Relaxed structures: GaAlBN3

In GaAlBN3, every Al atom was replaced by Sc, In or Sb. Each began in the structure of GaAlBN3, and the atoms and the lattice relaxed within its symmetry.

GaAlBN3 (P3m1), unstable to distortion according to a learned potential, relaxed in PBE (Quantum ESPRESSO):
{"group": "P3m1", "cell": {"a": 2.995, "c": 7.324}, "sites": [["Al", "1c", "2/3", "1/3", 0.3205], ["B", "1a", 0, 0, 0.9903], ["Ga", "1b", "1/3", "2/3", 0.6787], ["N", "1a", 0, 0, 0.7846], ["N", "1b", "1/3", "2/3", 0.4139], ["N", "1c", "2/3", "1/3", 0.062]]}

GaScBN3 (P3m1), unstable to distortion according to a learned potential, relaxed in PBE (Quantum ESPRESSO):
{"group": "P3m1", "cell": {"a": 3.111, "c": 7.688}, "sites": [["B", "1a", 0, 0, 0.9774], ["Ga", "1b", "1/3", "2/3", 0.6887], ["N", "1a", 0, 0, 0.7816], ["N", "1b", "1/3", "2/3", 0.4373], ["N", "1c", "2/3", "1/3", 0.0446], ["Sc", "1c", "2/3", "1/3", 0.3205]]}

GaInBN3 (P3m1), unstable to distortion according to a learned potential, relaxed in PBE (Quantum ESPRESSO):
{"group": "P3m1", "cell": {"a": 3.141, "c": 7.834}, "sites": [["B", "1a", 0, 0, 0.9732], ["Ga", "1b", "1/3", "2/3", 0.6896], ["In", "1c", "2/3", "1/3", 0.3155], ["N", "1a", 0, 0, 0.7838], ["N", "1b", "1/3", "2/3", 0.4482], ["N", "1c", "2/3", "1/3", 0.0396]]}

GaSbBN3 (P3m1), unstable to distortion according to a learned potential, relaxed in PBE (Quantum ESPRESSO):
{"group": "P3m1", "cell": {"a": 3.023, "c": 8.438}, "sites": [["B", "1a", 0, 0, 0.967], ["Ga", "1b", "1/3", "2/3", 0.697], ["N", "1a", 0, 0, 0.7864], ["N", "1b", "1/3", "2/3", 0.4675], ["N", "1c", "2/3", "1/3", 0.0214], ["Sb", "1c", "2/3", "1/3", 0.3106]]}

GaScBN3 (P3m1), held on the lattice of GaAlBN3, relaxed in PBE (Quantum ESPRESSO):
{"group": "P3m1", "cell": {"a": 2.995, "c": 7.324}, "sites": [["B", "1a", 0, 0, 0.9822], ["Ga", "1b", "1/3", "2/3", 0.6889], ["N", "1a", 0, 0, 0.7818], ["N", "1b", "1/3", "2/3", 0.437], ["N", "1c", "2/3", "1/3", 0.0423], ["Sc", "1c", "2/3", "1/3", 0.3178]]}
